Crystal record: PtVMoSe6 (Cm)

The starting structure is that of PtSe2 (P-3m1), with 1/3 of the Pt replaced by Mo and 1/3 of the Pt replaced by V in one ordered arrangement.

We optimised the atoms and lattice with plane-wave r2SCAN+rVV10 in VASP, keeping the symmetry. We then ran the hybrid HSE06 (VASP) on the result. For comparison we relaxed it with rev-vdW-DF2 (VASP).

Computing times, on virtual CPUs of a shared Intel Xeon server
Method | k-points | One run
r2SCAN+rVV10 (VASP) | 9×9×4 | not given
rev-vdW-DF2 (VASP) | 9×9×4 | not given
MS2 (GPAW) | 9×9×4 | 9.9 min on 6 CPUs
OFR2 (VASP) | 9×9×4 | not given
HSE06 (VASP) | 10×10×4 | not given
PBEsol+DMFT (w2dynamics) | 10×10×4 | not given
One run is the wall time to compute the 9-atom cell from scratch, at fixed geometry with those k-points, plus any analysis of its bands, orbitals and charges, which differs between methods. HSE06 (VASP) takes its exact exchange from every second k-point along each axis. DMFT's k-points and times are for primitive cells, which can have fewer atoms, and one run covers its bands and all the iterations of its loop.

HSE06 tends to make a metal's bands too wide and its moments too large, so a GGA is often nearer to measurement. The density of states is a broadened average over interpolated bands, and can be 20% or more from the value at the Fermi level itself.

Monoclinic, Cm (No. 8), with a = 13.091 Å, b = 3.440 Å, c = 8.483 Å, β = 105.3°
V 2a (0.3602, 0, 0.703)
Se 2a (0.3109, 0, 0.388), 2a (0.0235, 0, 0.284), 2a (0.9879, 0, 0.675), 2a (0.7110, 0, 0.640), 2a (0.6273, 0, 0.029), 2a (0.3385, 0, 0.983)
Mo 2a (0.9729, 0, 0.962)
Pt 2a (0.6677, 0, 0.335)

Property | Method and value
Formation energy (eV/atom) | r2SCAN+rVV10 gives −0.592, rev-vdW-DF2 gives −0.523
Volume per atom (Å³) | r2SCAN+rVV10 gives 20.47, rev-vdW-DF2 gives 20.20
Density of states at E_F (states/eV per atom) | r2SCAN+rVV10 gives 0.29, HSE06 gives 0.20, rev-vdW-DF2 gives 0.31

It has no band gap in r2SCAN+rVV10, and the states at the Fermi level are mainly Se p and V d. It has none in HSE06 either. Dynamical mean-field theory (PBEsol+DMFT in w2dynamics; U = 3.2 eV and J = 0.53 eV on Mo d; U = 4.9 eV and J = 0.64 eV on V d; a static U of 3 eV on Se p) describes the paramagnet at 600 K. Such results depend on U and J, and some true Mott insulators stay metals. The paramagnet is a Fermi liquid. It has a mass enhancement of 1.1 and no large unscreened d moment.